Triclinic SrCdGe2As4 from first principles

This crystal was built from MgCdGe2As4 (I-4) by rearranging the Mg and Cd atoms into a pattern of space group P1, then replacing Mg by Sr.

The geometry is from r2SCAN (our DFT code, 500 eV cutoff). Single-point runs followed with the hybrid HSE06 (our DFT code).

Computing times, on virtual CPUs of a shared AMD EPYC server
Method | k-points | One run
r2SCAN (our DFT code) | 5×5×5 | 3.3 min on 16 CPUs
HSE06 (our DFT code) | 5×5×5 | 6.4 min on 16 CPUs
One run is the wall time to compute the 24-atom cell from scratch, at fixed geometry with those k-points, plus any analysis of its bands, orbitals and charges, which differs between methods.

An atom moved by 1.1 Å as the cell relaxed, so its bonds may not be those that it was built with. The cell's proportions changed by 48% as it relaxed.

Triclinic, P1 (No. 1), with a = 6.726 Å, b = 6.841 Å, c = 14.118 Å, α = 101.9°, β = 101.5°, γ = 95.2°
Sr (0.046, 0.047, 0.0363), (0.649, 0.655, 0.3412), (0.857, 0.369, 0.8106)
Cd (0.369, 0.376, 0.6484), (0.625, 0.149, 0.1403), (0.294, 0.794, 0.5145)
Ge (0.481, 0.520, 0.9890), (0.197, 0.188, 0.3422), (0.849, 0.799, 0.6674), (0.073, 0.616, 0.1817), (0.762, 0.206, 0.4815), (0.438, 0.941, 0.8267)
As (0.339, 0.283, 0.8264), (0.936, 0.936, 0.2229), (0.635, 0.522, 0.5431), (0.403, 0.854, 0.9819), (0.097, 0.524, 0.3424), (0.656, 0.052, 0.6067), (0.364, 0.464, 0.1328), (0.111, 0.132, 0.4945), (0.780, 0.850, 0.8303), (0.814, 0.413, 0.0398), (0.528, 0.086, 0.3165), (0.197, 0.725, 0.6828)

Property | r2SCAN | HSE06
Band gap (eV) | 0.48 | 0.69
Formation energy (eV/atom) | −0.357 | n/a
Volume per atom (Å³) | 25.71 | n/a
Harmonic-mean electron mass (m_e) | 0.127 | 0.119

In r2SCAN the gap is nearly direct; the valence edge is mainly As p. Local-orbital LDA in the program SIESTA disagrees on the band gap, giving 0.15 eV. PBEsol in our DFT code disagrees on the band gap, giving 0.19 eV. The hybrid RS-DDH in our DFT code has no result, as it needs a permittivity, and no sound one was reached.

At 0 K, the machine-learned potential PET-OMat-S finds no imaginary vibration at the zone centre.